CsFeSiO4 (Pna21)

The starting structure is Materials Project mp-644325.

VASP relaxed the atoms and the lattice in PBE+U, with PBE PAW potentials (O, Si, Fe_pv, Cs_sv), a 520 eV cutoff, Gaussian smearing of 0.05 eV, U = 5.3 eV on Fe d and 3×3×4 k-points along the computed cell's own vectors. r2SCAN was run once at that geometry, with no U, from the same starting spins. The spins are collinear and spin–orbit coupling is left out, so no moment has an orbital part. An atom's moment is the part within a sphere round it, so the atoms' moments needn't add up to the cell's. In a test, such moments on V to Ni lay typically 0.2 to 0.4 μB from measured ordered moments. In a test, a search of spin orders like the one below ended with antiparallel spins for three in four known antiferromagnets, and with parallel ones for seven in eight ferromagnets.

Computing times, on virtual CPUs of a shared server
Method | k-points | Work | Runs | Total CPU time
PBE+U (VASP) | 3×3×4 | 1 cell of 28 atoms, relaxed | 6 | 3.3 h
r2SCAN (VASP) | 3×3×4 | 1 cell of 28 atoms, fixed geometry | 1 | 80 min
A total includes any relaxation, mostly from another method's geometry, and further runs for band edges, spin states, other properties or references, whose cells and meshes can differ.

The PBE+U formation energy is against the pure elements, each relaxed by the same method but with no U on Fe. It includes the fitted corrections of Wang et al. (2021) that the Materials Project uses: −0.687 eV for each O and −2.256 eV for each Fe. In a test on known compounds, such values lay typically 0.05 eV per atom from measured enthalpies, and over 0.18 in one case of ten. It doesn't show whether the crystal is stable against other compounds.

The crystal is orthorhombic (Pna21). Its 28-atom cell in fractional coordinates:
a, b, c = 9.342, 9.731, 5.595 Å; α, β, γ = 90°, 90°, 90°
O 0.5178 0.4081 0.9798
O 0.4822 0.5919 0.4798
O 0.9822 0.9081 0.4798
O 0.0178 0.0919 0.9798
O 0.7512 0.5253 0.781
O 0.2488 0.4747 0.281
O 0.7488 0.0253 0.281
O 0.2512 0.9747 0.781
O 0.752 0.4592 0.2462
O 0.248 0.5408 0.7462
O 0.748 0.9592 0.7462
O 0.252 0.0408 0.2462
O 0.7536 0.261 0.9076
O 0.2464 0.739 0.4076
O 0.7464 0.761 0.4076
O 0.2536 0.239 0.9076
Si 0.6926 0.4135 0.9804
Si 0.3074 0.5865 0.4804
Si 0.8074 0.9135 0.4804
Si 0.1926 0.0865 0.9804
Fe 0.8189 0.0833 0.9806
Fe 0.1811 0.9167 0.4806
Fe 0.6811 0.5833 0.4806
Fe 0.3189 0.4167 0.9806
Cs 0.0023 0.2991 0.4964
Cs 0.9977 0.7009 0.9964
Cs 0.4977 0.7991 0.9964
Cs 0.5023 0.2009 0.4964

Spin moments in μB, in the same order of atoms:
PBE+U: 0.13 −0.13 −0.13 0.13 −0.11 0.11 0.11 −0.11 −0.11 0.11 0.11 −0.11 0.12 −0.12 −0.12 0.12 0.00 0.00 0.00 0.00 4.26 −4.26 −4.26 4.26 0.00 0.00 0.00 0.00
r2SCAN: 0.17 −0.17 −0.17 0.17 −0.15 0.15 0.15 −0.15 −0.15 0.15 0.15 −0.15 0.15 −0.15 −0.15 0.15 0.01 −0.01 −0.01 0.01 4.06 −4.06 −4.06 4.06 0.00 0.00 0.00 0.00

Property | Method and value
Net spin moment of the 28-atom cell | PBE+U gives 0.00 μB, r2SCAN gives 0.00 μB
Formation energy | PBE+U gives −2.522 eV/atom
Volume | PBE+U gives 18.16 Å³ per atom

In PBE+U the state given has antiparallel spins that cancel, and a gap at the computed k-points. Its spins started with sizes of 5 μB on Fe. The crystal was first relaxed from a start with parallel spins, and two other patterns of signs were then tried at that geometry. The lower lay 14 meV per atom of Fe below the first state, so it was relaxed in its turn and is the one given. The first had parallel spins, with a net moment of 20.00 μB for this cell. An order that wasn't tried may lie lower. The relaxation kept the symmetry of the atoms and their starting spins. Any distortions of under 0.02 Å were then averaged out.